Relaxed structures: Hf2Ta2WC5

One point defect at a time was put into Hf2Ta2WC5: C vacancy (next to 3 Ta and 3 W); W vacancy. The perfect cell has 40 atoms. Its lattice was held, and the atoms relaxed.

A neutral C vacancy (next to 3 Ta and 3 W) in Hf2Ta2WC5 (R-3m), 40-atom cell, relaxed in r2SCAN:
{"group": "R3m", "cell": {"a": 6.387, "c": 38.897}, "sites": [["C", "3a", 0, 0, 0.0001], ["C", "3a", 0, 0, 0.1956], ["C", "3a", 0, 0, 0.4049], ["C", "3a", 0, 0, 0.5963], ["C", "9b", 0.0025, 0.5012, 0.8024], ["C", "9b", 0.1667, 0.3334, 0.3333], ["C", "9b", 0.1669, 0.3339, 0.7372], ["C", "9b", 0.1669, 0.3339, 0.9293], ["C", "9b", 0.1673, 0.3346, 0.5312], ["Hf", "3a", 0, 0, 0.2987], ["Hf", "3a", 0, 0, 0.7021], ["Hf", "9b", 0.0001, 0.5001, 0.2991], ["Hf", "9b", 0.0006, 0.5003, 0.7017], ["Ta", "3a", 0, 0, 0.1038], ["Ta", "3a", 0, 0, 0.8972], ["Ta", "9b", 0.0041, 0.502, 0.103], ["Ta", "9b", 0.1695, 0.3389, 0.2297], ["W", "3a", 0, 0, 0.4994], ["W", "9b", 0.0157, 0.5078, 0.4998]]}

A neutral C vacancy (next to 3 Ta and 3 W) in Hf2Ta2WC5 (R-3m), 40-atom cell, relaxed in PBEsol:
{"group": "R3m", "cell": {"a": 6.348, "c": 38.711}, "sites": [["C", "3a", 0, 0, 0.4036], ["C", "3a", 0, 0, 0.5954], ["C", "3a", 0, 0, 0.8041], ["C", "3a", 0, 0, 0.9999], ["C", "9b", 0.0001, 0.5001, 0.5961], ["C", "9b", 0.0002, 0.5001, 0.0001], ["C", "9b", 0.0002, 0.5001, 0.4038], ["C", "9b", 0.0024, 0.5012, 0.8025], ["C", "9b", 0.1673, 0.3346, 0.5312], ["Hf", "3a", 0, 0, 0.2979], ["Hf", "3a", 0, 0, 0.7013], ["Hf", "9b", 0.0001, 0.5001, 0.701], ["Hf", "9b", 0.167, 0.334, 0.6318], ["Ta", "3a", 0, 0, 0.1029], ["Ta", "3a", 0, 0, 0.8967], ["Ta", "9b", 0.0062, 0.5031, 0.1034], ["Ta", "9b", 0.1703, 0.3406, 0.2307], ["W", "3a", 0, 0, 0.5006], ["W", "9b", 0.1679, 0.3358, 0.8326]]}

A neutral W vacancy in Hf2Ta2WC5 (R-3m), 40-atom cell, relaxed in r2SCAN:
{"group": "R-3m", "cell": {"a": 6.387, "c": 38.897}, "sites": [["C", "3b", 0, 0, 0.5], ["C", "6c", 0, 0, 0.096], ["C", "6c", 0, 0, 0.3019], ["C", "9d", 0, 0.5, 0.5], ["C", "18h", 0.0003, 0.5002, 0.0962], ["C", "18h", 0.0066, 0.5033, 0.3018], ["Hf", "6c", 0, 0, 0.2022], ["Hf", "18h", 0.0009, 0.5004, 0.7988], ["Ta", "6c", 0, 0, 0.399], ["Ta", "18h", 0.0077, 0.5039, 0.6047], ["W", "9e", 0, 0.5, 0]]}

A neutral W vacancy in Hf2Ta2WC5 (R-3m), 40-atom cell, relaxed in PBEsol:
{"group": "R-3m", "cell": {"a": 6.348, "c": 38.711}, "sites": [["C", "3b", 0, 0, 0.5], ["C", "6c", 0, 0, 0.0962], ["C", "6c", 0, 0, 0.302], ["C", "9d", 0, 0.5, 0.5], ["C", "18h", 0.0002, 0.5001, 0.0962], ["C", "18h", 0.0052, 0.5026, 0.302], ["Hf", "6c", 0, 0, 0.2021], ["Hf", "18h", 0.0007, 0.5004, 0.7987], ["Ta", "6c", 0, 0, 0.3989], ["Ta", "18h", 0.0069, 0.5034, 0.6044], ["W", "9e", 0, 0.5, 0]]}
